Relaxed structures: HfTiO4

A uniaxial stress strained HfTiO4 along [010]. Positive strain is tensile. Indices refer to the conventional cell of the ordered crystal (Cm). The atoms and the rest of the lattice relaxed, so that the only stress is the imposed one.

HfTiO4 (Cm), -2% uniaxial strain along [010], relaxed in PBE:
{"group": "Cm", "cell": {"a": 12.989, "b": 3.817, "c": 6.854, "beta": 107.74}, "sites": [["Hf", "2a", 0.1908, 0, 0.2891], ["Hf", "2a", 0.4011, 0.5, 0.2955], ["O", "2a", 0.0603, 0, 0.3838], ["O", "2a", 0.1242, 0, 0.9898], ["O", "2a", 0.1449, 0.5, 0.7083], ["O", "2a", 0.2411, 0.5, 0.3584], ["O", "2a", 0.2664, 0, 0.6521], ["O", "2a", 0.3528, 0, 0.2732], ["O", "2a", 0.3689, 0.5, 0.9818], ["O", "2a", 0.4451, 0.5, 0.6328], ["Ti", "2a", 0.0991, 0, 0.7164], ["Ti", "2a", 0.3052, 0.5, 0.719]]}

HfTiO4 (Cm), -1% uniaxial strain along [010], relaxed in PBE:
{"group": "Cm", "cell": {"a": 12.933, "b": 3.856, "c": 6.835, "beta": 107.52}, "sites": [["Hf", "2a", 0.1923, 0, 0.2897], ["Hf", "2a", 0.4011, 0.5, 0.2957], ["O", "2a", 0.0607, 0, 0.3832], ["O", "2a", 0.1259, 0, 0.9897], ["O", "2a", 0.1441, 0.5, 0.7069], ["O", "2a", 0.2407, 0.5, 0.3568], ["O", "2a", 0.2656, 0, 0.6522], ["O", "2a", 0.3552, 0, 0.2771], ["O", "2a", 0.3668, 0.5, 0.9814], ["O", "2a", 0.4449, 0.5, 0.6334], ["Ti", "2a", 0.0993, 0, 0.7156], ["Ti", "2a", 0.3033, 0.5, 0.7183]]}

HfTiO4 (Cm), +1% uniaxial strain along [010], relaxed in PBE:
{"group": "Cm", "cell": {"a": 12.837, "b": 3.934, "c": 6.8, "beta": 107.18}, "sites": [["Hf", "2a", 0.1953, 0, 0.2914], ["Hf", "2a", 0.401, 0.5, 0.296], ["O", "2a", 0.0613, 0, 0.3822], ["O", "2a", 0.1289, 0, 0.9897], ["O", "2a", 0.1426, 0.5, 0.7047], ["O", "2a", 0.2398, 0.5, 0.3539], ["O", "2a", 0.2641, 0, 0.6524], ["O", "2a", 0.3594, 0, 0.2833], ["O", "2a", 0.3634, 0.5, 0.9809], ["O", "2a", 0.4446, 0.5, 0.6343], ["Ti", "2a", 0.0997, 0, 0.7144], ["Ti", "2a", 0.2998, 0.5, 0.7169]]}

HfTiO4 (Cm), +2% uniaxial strain along [010], relaxed in PBE:
{"group": "Cm", "cell": {"a": 12.794, "b": 3.973, "c": 6.783, "beta": 107.05}, "sites": [["Hf", "2a", 0.1966, 0, 0.2924], ["Hf", "2a", 0.4009, 0.5, 0.2961], ["O", "2a", 0.0616, 0, 0.3817], ["O", "2a", 0.1302, 0, 0.9897], ["O", "2a", 0.142, 0.5, 0.7039], ["O", "2a", 0.2394, 0.5, 0.3526], ["O", "2a", 0.2635, 0, 0.6524], ["O", "2a", 0.3612, 0, 0.2857], ["O", "2a", 0.362, 0.5, 0.9806], ["O", "2a", 0.4445, 0.5, 0.6346], ["Ti", "2a", 0.0998, 0, 0.714], ["Ti", "2a", 0.2983, 0.5, 0.7162]]}

HfTiO4 (Cm), +2% uniaxial strain along [010], other dimensions held, relaxed in PBE:
{"group": "Cm", "cell": {"a": 12.885, "b": 3.973, "c": 6.817, "beta": 107.34}, "sites": [["Hf", "2a", 0.1963, 0, 0.2929], ["Hf", "2a", 0.4009, 0.5, 0.2967], ["O", "2a", 0.0612, 0, 0.3799], ["O", "2a", 0.131, 0, 0.9896], ["O", "2a", 0.1428, 0.5, 0.704], ["O", "2a", 0.2398, 0.5, 0.3531], ["O", "2a", 0.2636, 0, 0.6516], ["O", "2a", 0.3603, 0, 0.286], ["O", "2a", 0.3615, 0.5, 0.9806], ["O", "2a", 0.4457, 0.5, 0.6343], ["Ti", "2a", 0.0994, 0, 0.7144], ["Ti", "2a", 0.2976, 0.5, 0.7168]]}
